Relaxed structures: AuS2Br

In AuS2Br, every Br atom was replaced by Cl or I. Each began in the structure of AuS2Br, and the atoms and the lattice relaxed within its symmetry.

AuS2Br (C2221), relaxed in rev-vdW-DF2 (VASP):
{"group": "C222_1", "cell": {"a": 8.474, "b": 11.656, "c": 4.245}, "sites": [["Au", "4a", 0.2168, 0, 0.5], ["Br", "4b", 0, 0.1316, 0.75], ["S", "8c", 0.1114, 0.3836, 0.3056]]}

AuS2Br (C2221), relaxed in r2SCAN+D3(BJ) (VASP):
{"group": "C222_1", "cell": {"a": 8.429, "b": 11.666, "c": 4.231}, "sites": [["Au", "4a", 0.2178, 0, 0.5], ["Br", "4b", 0, 0.1295, 0.75], ["S", "8c", 0.1113, 0.3841, 0.3017]]}

AuS2Br (C2221), relaxed in LDA (GPAW):
{"group": "C222_1", "cell": {"a": 8.368, "b": 11.352, "c": 4.152}, "sites": [["Au", "4a", 0.2155, 0, 0.5], ["Br", "4b", 0, 0.1334, 0.75], ["S", "8c", 0.1119, 0.3831, 0.3089]]}

AuS2Br (C2221), relaxed in r2SCAN+rVV10 (VASP):
{"group": "C222_1", "cell": {"a": 8.435, "b": 11.71, "c": 4.194}, "sites": [["Au", "4a", 0.2177, 0, 0.5], ["Br", "4b", 0, 0.1297, 0.75], ["S", "8c", 0.1113, 0.3838, 0.3028]]}

AuS2Br (C2221), relaxed in SCAN+rVV10 (VASP):
{"group": "C222_1", "cell": {"a": 8.368, "b": 11.635, "c": 4.237}, "sites": [["Au", "4a", 0.2187, 0, 0.5], ["Br", "4b", 0, 0.1283, 0.75], ["S", "8c", 0.1127, 0.3832, 0.2989]]}

AuS2Cl (C2221), relaxed in rev-vdW-DF2 (VASP):
{"group": "C222_1", "cell": {"a": 8.301, "b": 10.993, "c": 4.288}, "sites": [["Au", "4a", 0.2128, 0, 0.5], ["Cl", "4b", 0, 0.1266, 0.75], ["S", "8c", 0.1135, 0.3779, 0.3047]]}

AuS2Cl (C2221), relaxed in SCAN+rVV10 (VASP):
{"group": "C222_1", "cell": {"a": 8.191, "b": 10.921, "c": 4.284}, "sites": [["Au", "4a", 0.2143, 0, 0.5], ["Cl", "4b", 0, 0.1245, 0.75], ["S", "8c", 0.1148, 0.377, 0.2983]]}

AuS2Cl (C2221), relaxed in LDA (SIESTA) (doubtful: it relaxed to a cell whose proportions differ from the given one's by over 8%):
{"group": "C222_1", "cell": {"a": 8.239, "b": 10.872, "c": 3.892}, "sites": [["Au", "4a", 0.2106, 0, 0.5], ["Cl", "4b", 0, 0.1339, 0.75], ["S", "8c", 0.1132, 0.3739, 0.3229]]}

AuS2I (C2221), unstable to distortion according to a learned potential, relaxed in rev-vdW-DF2 (VASP):
{"group": "C222_1", "cell": {"a": 8.69, "b": 12.321, "c": 4.294}, "sites": [["Au", "4a", 0.2208, 0, 0.5], ["I", "4b", 0, 0.1366, 0.75], ["S", "8c", 0.1091, 0.3899, 0.305]]}

AuS2I (C2221), unstable to distortion according to a learned potential, relaxed in r2SCAN+D3(BJ) (VASP):
{"group": "C222_1", "cell": {"a": 8.653, "b": 12.35, "c": 4.294}, "sites": [["Au", "4a", 0.2221, 0, 0.5], ["I", "4b", 0, 0.1344, 0.75], ["S", "8c", 0.1089, 0.3907, 0.3009]]}

AuS2I (C2221), unstable to distortion according to a learned potential, relaxed in LDA (GPAW):
{"group": "C222_1", "cell": {"a": 8.579, "b": 11.989, "c": 4.207}, "sites": [["Au", "4a", 0.2198, 0, 0.5], ["I", "4b", 0, 0.1389, 0.75], ["S", "8c", 0.1097, 0.3894, 0.3077]]}

AuS2I (C2221), unstable to distortion according to a learned potential, relaxed in r2SCAN+rVV10 (VASP):
{"group": "C222_1", "cell": {"a": 8.66, "b": 12.382, "c": 4.267}, "sites": [["Au", "4a", 0.222, 0, 0.5], ["I", "4b", 0, 0.1346, 0.75], ["S", "8c", 0.1089, 0.3905, 0.3017]]}

AuS2I (C2221), unstable to distortion according to a learned potential, relaxed in SCAN+rVV10 (VASP):
{"group": "C222_1", "cell": {"a": 8.581, "b": 12.26, "c": 4.3}, "sites": [["Au", "4a", 0.2226, 0, 0.5], ["I", "4b", 0, 0.1325, 0.75], ["S", "8c", 0.1104, 0.3892, 0.2984]]}

AuS2Cl (C2221), held on the lattice of AuS2Br, relaxed in HSE06+D3 (VASP):
{"group": "C222_1", "cell": {"a": 8.381, "b": 11.603, "c": 4.441}, "sites": [["Au", "4a", 0.2136, 0, 0.5], ["Cl", "4b", 0, 0.1144, 0.75], ["S", "8c", 0.1115, 0.3896, 0.2957]]}

AuS2Cl (C2221), held on the lattice of AuS2Br, relaxed in rev-vdW-DF2 (VASP):
{"group": "C222_1", "cell": {"a": 8.474, "b": 11.656, "c": 4.244}, "sites": [["Au", "4a", 0.2135, 0, 0.5], ["Cl", "4b", 0, 0.1193, 0.75], ["S", "8c", 0.1116, 0.3851, 0.3038]]}

AuS2Cl (C2221), held on the lattice of AuS2Br, relaxed in r2SCAN+D3(BJ) (VASP):
{"group": "C222_1", "cell": {"a": 8.43, "b": 11.665, "c": 4.231}, "sites": [["Au", "4a", 0.2145, 0, 0.5], ["Cl", "4b", 0, 0.1176, 0.75], ["S", "8c", 0.1114, 0.3855, 0.3002]]}

AuS2Cl (C2221), held on the lattice of AuS2Br, relaxed in SCAN+rVV10 (VASP):
{"group": "C222_1", "cell": {"a": 8.368, "b": 11.638, "c": 4.237}, "sites": [["Au", "4a", 0.2155, 0, 0.5], ["Cl", "4b", 0, 0.1165, 0.75], ["S", "8c", 0.1128, 0.3848, 0.2973]]}

AuS2Cl (C2221), held on the lattice of AuS2Br, relaxed in LDA (SIESTA) (doubtful: it relaxed to a cell whose proportions differ from the given one's by over 8%):
{"group": "C222_1", "cell": {"a": 8.4, "b": 11.385, "c": 3.89}, "sites": [["Au", "4a", 0.2105, 0, 0.5], ["Cl", "4b", 0, 0.1276, 0.75], ["S", "8c", 0.1117, 0.3805, 0.3203]]}
